Relaxed structures: ZrTiSe4

Hydrostatic pressure was applied to ZrTiSe4. The atoms and the lattice relaxed at each pressure.

ZrTiSe4 (P-4m2), at 1 GPa, relaxed in PBEsol (Quantum ESPRESSO):
{"group": "P-4m2", "cell": {"a": 4.482, "c": 6.477}, "sites": [["Se", "2g", 0, 0.5, 0.3043], ["Se", "2g", 0, 0.5, 0.7851], ["Ti", "1c", 0.5, 0.5, 0.5], ["Zr", "1a", 0, 0, 0]]}

ZrTiSe4 (P-4m2), at 2 GPa, relaxed in PBEsol (Quantum ESPRESSO):
{"group": "P-4m2", "cell": {"a": 4.467, "c": 6.45}, "sites": [["Se", "2g", 0, 0.5, 0.3035], ["Se", "2g", 0, 0.5, 0.784], ["Ti", "1c", 0.5, 0.5, 0.5], ["Zr", "1a", 0, 0, 0]]}

ZrTiSe4 (P-4m2), at 3 GPa, relaxed in PBEsol (Quantum ESPRESSO):
{"group": "P-4m2", "cell": {"a": 4.453, "c": 6.425}, "sites": [["Se", "2g", 0, 0.5, 0.3029], ["Se", "2g", 0, 0.5, 0.7831], ["Ti", "1c", 0.5, 0.5, 0.5], ["Zr", "1a", 0, 0, 0]]}
